Relaxed structures: Y2ZnGeN4

In Y2ZnGeN4, one N atom in 16 (next to 2 Ge) was replaced by C, S or As. All runs used one cell of 32 atoms, in which the atoms and the lattice relaxed.

Y2ZnGeN4 (Pm), relaxed in r2SCAN:
{"group": "Pm", "cell": {"a": 5.254, "b": 3.477, "c": 6.864, "beta": 92.22}, "sites": [["Ge", "1a", 0.5079, 0, 0.3038], ["N", "1a", 0.1579, 0, 0.3234], ["N", "1a", 0.5715, 0, 0.0356], ["N", "1b", 0.1063, 0.5, 0.8272], ["N", "1b", 0.6217, 0.5, 0.4135], ["Y", "1a", 0.0054, 0, 0.0039], ["Y", "1b", 0.049, 0.5, 0.5028], ["Zn", "1b", 0.4635, 0.5, 0.9231]]}

Y2ZnGeN4 (Pm), relaxed in PBEsol:
{"group": "Pm", "cell": {"a": 5.189, "b": 3.474, "c": 6.838, "beta": 92.05}, "sites": [["Ge", "1a", 0.5081, 0, 0.3051], ["N", "1a", 0.1517, 0, 0.3224], ["N", "1a", 0.5722, 0, 0.035], ["N", "1b", 0.1081, 0.5, 0.8256], ["N", "1b", 0.6168, 0.5, 0.4186], ["Y", "1a", 0.0093, 0, 0.0022], ["Y", "1b", 0.0492, 0.5, 0.5024], ["Zn", "1b", 0.4678, 0.5, 0.9221]]}

Y2ZnGeN4 (Pm), relaxed in r2SCAN+D3(BJ)-ATM:
{"group": "Pm", "cell": {"a": 5.221, "b": 3.473, "c": 6.849, "beta": 92.07}, "sites": [["Ge", "1a", 0.5074, 0, 0.3045], ["N", "1a", 0.1555, 0, 0.323], ["N", "1a", 0.5716, 0, 0.0358], ["N", "1b", 0.1075, 0.5, 0.8265], ["N", "1b", 0.6181, 0.5, 0.416], ["Y", "1a", 0.0075, 0, 0.0034], ["Y", "1b", 0.0488, 0.5, 0.5029], ["Zn", "1b", 0.4668, 0.5, 0.9213]]}

C substituting for N (next to 2 Ge) in Y2ZnGeN4 (Pm), 1 in 16, spin-polarized, relaxed in r2SCAN:
32
Lattice="5.2098 0 -6.7204 5.3181 -6.9778 0.1061 -5.3181 -6.9778 -0.1061" pbc="T T T"
Y -0.077 -6.982 -6.801
Y 5.242 -10.462 -6.695
Y 5.159 -6.979 -6.688
Y 5.159 -3.487 -6.688
N 2.205 -7.006 -6.525
N 7.451 -6.964 -6.474
N 7.451 -3.502 -6.474
N 7.523 -10.438 -6.419
Ge 2.551 -10.422 -4.753
N -0.931 -7.025 -4.683
Ge 2.559 -6.998 -4.659
Ge 2.559 -3.469 -4.659
N 4.387 -10.419 -4.577
Ge 7.869 -7.023 -4.647
N 4.419 -6.961 -4.481
N 4.419 -3.505 -4.481
N 1.955 -8.748 -3.983
C 1.76 -5.233 -3.974
N 1.955 -1.719 -3.983
N 2.081 -12.211 -3.94
Y -0.26 -8.712 -3.405
Y -0.674 -5.233 -3.376
Y 5.058 -8.732 -3.299
Y 5.159 -5.233 -3.288
N -0.581 -8.728 -1.189
N -0.644 -5.233 -1.154
N 4.737 -8.717 -1.083
N 4.76 -5.233 -1.086
Zn -2.451 -8.747 -0.591
Zn 2.867 -8.698 -0.485
Zn -2.488 -5.233 -0.494
Zn 2.882 -5.233 -0.478

C substituting for N (next to 2 Ge) in Y2ZnGeN4 (Pm), 1 in 16, spin-polarized, relaxed in PBEsol:
32
Lattice="5.18 0 -6.6927 5.2757 -6.9594 0.0964 -5.2757 -6.9594 -0.0964" pbc="T T T"
Y -0.068 -6.962 -6.764
Y 5.208 -10.436 -6.668
Y 5.115 -6.961 -6.663
Y 5.115 -3.478 -6.663
N 2.203 -6.989 -6.506
N 7.394 -6.944 -6.461
N 7.394 -3.495 -6.461
N 7.479 -10.41 -6.41
Ge 2.534 -10.392 -4.726
N -0.898 -7.009 -4.655
N 4.378 -10.389 -4.559
Ge 2.544 -6.971 -4.631
Ge 7.81 -7.006 -4.63
Ge 2.544 -3.468 -4.631
N 4.413 -6.938 -4.463
N 4.413 -3.501 -4.463
C 1.745 -5.22 -3.958
N 2.085 -12.179 -3.903
N 1.954 -8.719 -3.941
N 1.954 -1.72 -3.941
Y -0.251 -8.692 -3.383
Y -0.662 -5.22 -3.361
Y 5.025 -8.706 -3.287
Y 5.135 -5.22 -3.275
N -0.578 -8.708 -1.184
N -0.638 -5.22 -1.154
N 4.697 -8.691 -1.088
N 4.722 -5.22 -1.089
Zn -2.441 -8.729 -0.59
Zn 2.834 -8.67 -0.494
Zn -2.479 -5.22 -0.501
Zn 2.851 -5.22 -0.487

C substituting for N (next to 2 Ge) in Y2ZnGeN4 (Pm), 1 in 16, spin-polarized, relaxed in r2SCAN+D3(BJ)-ATM:
32
Lattice="5.196 0 -6.7124 5.2912 -6.9655 0.0961 -5.2912 -6.9655 -0.0961" pbc="T T T"
Y -0.08 -6.969 -6.789
Y 5.211 -10.445 -6.693
Y 5.143 -6.968 -6.679
Y 5.143 -3.48 -6.679
N 2.196 -6.994 -6.511
N 7.431 -6.954 -6.473
N 7.431 -3.495 -6.473
N 7.488 -10.42 -6.415
Ge 2.552 -10.406 -4.742
N -0.904 -7.008 -4.668
N 4.387 -10.406 -4.572
Ge 2.555 -6.986 -4.647
Ge 7.843 -7.008 -4.646
Ge 2.555 -3.463 -4.647
N 4.413 -6.95 -4.481
N 4.413 -3.498 -4.481
N 1.969 -8.735 -3.96
N 1.969 -1.713 -3.96
N 2.087 -12.19 -3.93
C 1.78 -5.224 -3.939
Y -0.249 -8.697 -3.394
Y -0.651 -5.224 -3.358
Y 5.042 -8.717 -3.298
Y 5.142 -5.224 -3.292
N -0.583 -8.708 -1.19
N 4.708 -8.705 -1.094
N -0.645 -5.224 -1.145
N 4.728 -5.224 -1.103
Zn -2.453 -8.726 -0.599
Zn 2.838 -8.688 -0.503
Zn -2.489 -5.224 -0.493
Zn 2.85 -5.224 -0.504

S substituting for N (next to 2 Ge) in Y2ZnGeN4 (Pm), 1 in 16, relaxed in r2SCAN:
32
Lattice="5.2043 0 -6.6617 5.2875 -7.1969 0.0863 -5.2875 -7.1969 -0.0863" pbc="T T T"
Y 5.222 -7.198 -6.65
Y 5.222 -3.597 -6.65
N 7.537 -7.166 -6.542
N 7.537 -3.629 -6.542
N 2.117 -7.259 -6.39
N 7.405 -10.733 -6.304
Ge 2.58 -10.852 -4.776
Ge 7.867 -7.14 -4.69
Ge 2.593 -7.556 -4.607
N -0.865 -7.166 -4.593
Ge 2.593 -3.24 -4.607
N 4.422 -10.826 -4.507
N 4.419 -7.281 -4.466
N 4.419 -3.515 -4.466
N 2.046 -12.595 -3.998
N 2.007 -9.224 -3.938
N 2.007 -1.571 -3.938
Y -0.193 -8.928 -3.376
Y 5.095 -9.065 -3.29
S 1.967 -5.398 -3.316
Y 5.05 -5.398 -3.345
Y -0.885 -5.398 -3.235
N -0.579 -8.947 -1.183
N 4.823 -5.398 -1.155
N 4.708 -9.045 -1.097
N -0.734 -5.398 -1.01
Zn 2.821 -5.398 -0.832
Zn -2.471 -8.976 -0.634
Zn 2.816 -9.016 -0.548
Zn -2.54 -5.398 -0.258
Y -0.075 -10.797 -0.026
Y 5.212 -7.195 0.06

S substituting for N (next to 2 Ge) in Y2ZnGeN4 (Pm), 1 in 16, relaxed in PBEsol:
32
Lattice="5.1653 0 -6.6292 5.2444 -7.1694 0.0832 -5.2444 -7.1694 -0.0832" pbc="T T T"
Y 5.174 -7.17 -6.622
Y 5.174 -3.584 -6.622
N 7.472 -7.141 -6.518
N 7.472 -3.613 -6.518
N 2.101 -7.226 -6.37
N 7.345 -10.697 -6.287
Ge 2.557 -10.802 -4.744
Ge 7.801 -7.121 -4.661
Ge 2.571 -7.505 -4.576
N -0.835 -7.141 -4.57
Ge 2.571 -3.249 -4.576
N 4.41 -10.782 -4.487
N 4.407 -7.24 -4.445
N 4.407 -3.514 -4.445
N 2.043 -12.546 -3.956
N 2.003 -9.175 -3.885
N 2.003 -1.579 -3.885
Y -0.196 -8.899 -3.358
Y 5.048 -9.025 -3.275
S 1.958 -5.377 -3.299
Y 5.028 -5.377 -3.328
Y -0.877 -5.377 -3.226
N -0.579 -8.913 -1.18
N 4.78 -5.377 -1.151
N 4.665 -9.011 -1.097
N -0.724 -5.377 -1.019
Zn 2.789 -5.377 -0.832
Zn 2.781 -8.984 -0.55
Zn -2.463 -8.939 -0.633
Zn -2.528 -5.377 -0.275
Y -0.083 -10.754 -0.031
Y 5.161 -7.17 0.052

S substituting for N (next to 2 Ge) in Y2ZnGeN4 (Pm), 1 in 16, relaxed in r2SCAN+D3(BJ)-ATM:
32
Lattice="5.1896 0 -6.645 5.267 -7.1838 0.0818 -5.267 -7.1838 -0.0818" pbc="T T T"
Y 5.203 -7.185 -6.632
Y 5.203 -3.591 -6.632
N 7.513 -7.154 -6.531
N 7.513 -3.622 -6.531
N 2.114 -7.248 -6.373
N 7.381 -10.711 -6.291
Ge 2.576 -10.832 -4.762
Ge 7.843 -7.127 -4.681
Ge 2.585 -7.541 -4.59
N -0.851 -7.151 -4.579
Ge 2.585 -3.235 -4.59
N 4.416 -10.808 -4.497
N 4.409 -7.266 -4.453
N 4.409 -3.51 -4.453
N 2.046 -12.572 -3.986
N 2.013 -9.209 -3.913
N 2.013 -1.566 -3.913
Y -0.188 -8.911 -3.364
Y 5.079 -9.049 -3.282
S 1.964 -5.388 -3.304
Y 5.039 -5.388 -3.338
Y -0.874 -5.388 -3.223
N -0.579 -8.929 -1.181
N 4.806 -5.388 -1.156
N 4.688 -9.031 -1.099
N -0.735 -5.388 -1.005
Zn 2.804 -5.388 -0.84
Zn -2.471 -8.96 -0.643
Zn 2.796 -9 -0.561
Zn -2.541 -5.388 -0.26
Y -0.079 -10.777 -0.028
Y 5.188 -7.183 0.054

As substituting for N (next to 2 Ge) in Y2ZnGeN4 (Pm), 1 in 16, relaxed in r2SCAN:
32
Lattice="5.2909 0 -6.6606 5.4031 -7.0372 0.1071 -5.4031 -7.0372 -0.1071" pbc="T T T"
Y 5.242 -10.555 -6.655
N 7.683 -7.015 -6.531
Y 10.645 -7.038 -6.548
N 7.683 -3.541 -6.531
N 2.12 -7.101 -6.388
N 7.523 -10.492 -6.281
Ge 2.607 -10.577 -4.802
Ge 8.011 -7.016 -4.695
Ge 2.66 -7.304 -4.608
N -0.968 -7.01 -4.609
Ge 2.66 -3.252 -4.608
N 4.435 -10.583 -4.502
N 4.513 -7.135 -4.507
N 4.513 -3.421 -4.507
N 2.019 -12.315 -4.022
N 2.012 -8.968 -3.956
N 2.012 -1.588 -3.956
Y -0.186 -8.717 -3.401
Y 5.217 -8.876 -3.293
Y 5.133 -5.278 -3.329
Y -1.07 -5.278 -3.212
As 1.899 -5.278 -3.228
N -0.587 -8.749 -1.203
N 4.816 -8.844 -1.096
N 4.966 -5.278 -1.127
N -0.79 -5.278 -1.005
Zn 2.937 -5.278 -0.871
Zn -2.464 -8.755 -0.618
Zn 2.939 -8.838 -0.511
Zn -2.583 -5.278 -0.245
Y 0.074 -7.031 -0.006
Y 0.074 -3.525 -0.006

As substituting for N (next to 2 Ge) in Y2ZnGeN4 (Pm), 1 in 16, relaxed in PBEsol:
32
Lattice="5.2519 0 -6.622 5.366 -7.0147 0.1087 -5.366 -7.0147 -0.1087" pbc="T T T"
Y 5.199 -10.52 -6.621
N 7.626 -6.993 -6.503
Y 10.565 -7.017 -6.512
N 7.626 -3.529 -6.503
N 2.098 -7.076 -6.362
N 7.464 -10.461 -6.253
Ge 2.584 -10.54 -4.771
Ge 7.95 -6.996 -4.662
Ge 2.636 -7.27 -4.574
N -0.946 -6.985 -4.585
Ge 2.636 -3.252 -4.574
N 4.42 -10.551 -4.476
N 4.498 -7.106 -4.482
N 4.498 -3.416 -4.482
N 2.004 -12.276 -3.985
N 2 -8.937 -3.91
N 2 -1.585 -3.91
Y -0.19 -8.69 -3.383
Y 5.176 -8.846 -3.274
Y 5.103 -5.261 -3.311
Y -1.075 -5.261 -3.199
As 1.873 -5.261 -3.194
N -0.584 -8.721 -1.201
N 4.782 -8.815 -1.092
N 4.932 -5.261 -1.122
N -0.778 -5.261 -1.01
Zn 2.916 -5.261 -0.864
Zn -2.452 -8.724 -0.618
Zn 2.914 -8.812 -0.509
Zn -2.568 -5.261 -0.25
Y 0.071 -7.009 -0.011
Y 0.071 -3.513 -0.011

As substituting for N (next to 2 Ge) in Y2ZnGeN4 (Pm), 1 in 16, relaxed in r2SCAN+D3(BJ)-ATM:
32
Lattice="5.2754 0 -6.6433 5.3851 -7.0211 0.1051 -5.3851 -7.0211 -0.1051" pbc="T T T"
Y 5.221 -10.53 -6.639
N 7.664 -7 -6.517
Y 10.606 -7.023 -6.534
N 7.664 -3.532 -6.517
N 2.11 -7.087 -6.371
N 7.495 -10.466 -6.266
Ge 2.602 -10.553 -4.787
Ge 7.987 -7 -4.682
Ge 2.652 -7.287 -4.594
N -0.957 -6.992 -4.595
Ge 2.652 -3.245 -4.594
N 4.428 -10.561 -4.49
N 4.503 -7.119 -4.497
N 4.503 -3.413 -4.497
N 2.014 -12.287 -4.01
N 2.015 -8.949 -3.933
N 2.015 -1.583 -3.933
Y -0.183 -8.696 -3.39
Y 5.202 -8.857 -3.285
Y 5.12 -5.266 -3.323
Y -1.064 -5.266 -3.199
As 1.892 -5.266 -3.218
N -0.587 -8.726 -1.202
N 4.798 -8.827 -1.097
N 4.952 -5.266 -1.128
N -0.791 -5.266 -0.998
Zn 2.925 -5.266 -0.875
Zn -2.463 -8.732 -0.626
Zn 2.923 -8.82 -0.521
Zn -2.584 -5.266 -0.246
Y 0.076 -7.015 -0.006
Y 0.076 -3.517 -0.006
